Relaxed structures: NbAs

Superlattices of NbAs and MoAs were built with (110) interfaces. Each has n planes of Nb and then n of Mo, and n was varied. Each stands free: its atoms and lattice relaxed, so the two kinds of layer share one in-plane lattice. The two pure crystals are given unstrained, in the same structure.

NbAs (I41md), relaxed in LAK (VASP):
{"group": "I4_1md", "cell": {"a": 3.505, "c": 11.916}, "sites": [["As", "4a", 0, 0, 0.3332], ["Nb", "4a", 0, 0, 0.7508]]}

NbMoAs2 (Imm2), 1 + 1 superlattice, relaxed in r2SCAN (our DFT code):
{"group": "Imm2", "cell": {"a": 3.383, "b": 3.434, "c": 11.594}, "sites": [["As", "2a", 0, 0, 0.4197], ["As", "2b", 0, 0.5, 0.6653], ["Mo", "2a", 0, 0, 0.9977], ["Nb", "2b", 0, 0.5, 0.2492]]}

NbMoAs2 (Imm2), 1 + 1 superlattice, relaxed in PBEsol (our DFT code):
{"group": "Imm2", "cell": {"a": 3.365, "b": 3.419, "c": 11.441}, "sites": [["As", "2a", 0, 0, 0.4197], ["As", "2b", 0, 0.5, 0.6658], ["Mo", "2a", 0, 0, 0.9977], ["Nb", "2b", 0, 0.5, 0.2487]]}

NbMoAs2 (Imm2), 1 + 1 superlattice, relaxed in LAK (VASP):
{"group": "Imm2", "cell": {"a": 3.416, "b": 3.475, "c": 11.735}, "sites": [["As", "2a", 0, 0, 0.4201], ["As", "2b", 0, 0.5, 0.6648], ["Mo", "2a", 0, 0, 0.9978], ["Nb", "2b", 0, 0.5, 0.2492]]}

NbMoAs2 (Imm2), 1 + 1 superlattice, relaxed in HSE06 (our DFT code):
{"group": "Imm2", "cell": {"a": 3.361, "b": 3.415, "c": 11.486}, "sites": [["As", "2a", 0, 0, 0.4202], ["As", "2b", 0, 0.5, 0.6654], ["Mo", "2a", 0, 0, 0.9976], ["Nb", "2b", 0, 0.5, 0.2488]]}

NbMoAs2 (Pc), 2 + 2 superlattice, relaxed in PBEsol (our DFT code):
{"group": "Pc", "cell": {"a": 4.801, "b": 4.8, "c": 6.203, "beta": 112.92}, "sites": [["As", "2a", 0.4158, 0.3768, 0.3353], ["As", "2a", 0.9193, 0.1293, 0.8358], ["Mo", "2a", 0.9983, 0.3719, 0.4969], ["Nb", "2a", 0.4986, 0.1243, 0.996]]}

NbMoAs2 (C2), 3 + 3 superlattice, relaxed in PBEsol (our DFT code):
{"group": "C2", "cell": {"a": 4.801, "b": 11.428, "c": 7.577, "beta": 108.19}, "sites": [["As", "2a", 0, 0.6663, 0], ["As", "2b", 0, 0.9153, 0.5], ["As", "4c", 0.1658, 0.1662, 0.3283], ["As", "4c", 0.1701, 0.4146, 0.8377], ["Mo", "2a", 0, 0.0838, 0], ["Mo", "4c", 0.1656, 0.8349, 0.8334], ["Nb", "2b", 0, 0.3361, 0.5], ["Nb", "4c", 0.1643, 0.5855, 0.3325]]}

MoAs (I41md), relaxed in r2SCAN (our DFT code):
{"group": "I4_1md", "cell": {"a": 3.343, "c": 11.587}, "sites": [["As", "4a", 0, 0, 0.3332], ["Mo", "4a", 0, 0, 0.7508]]}

MoAs (I41md), relaxed in LAK (VASP):
{"group": "I4_1md", "cell": {"a": 3.375, "c": 11.696}, "sites": [["As", "4a", 0, 0, 0.3331], ["Mo", "4a", 0, 0, 0.7509]]}

MoAs (I41md), relaxed in HSE06 (our DFT code):
{"group": "I4_1md", "cell": {"a": 3.321, "c": 11.48}, "sites": [["As", "4a", 0, 0, 0.3328], ["Mo", "4a", 0, 0, 0.7512]]}
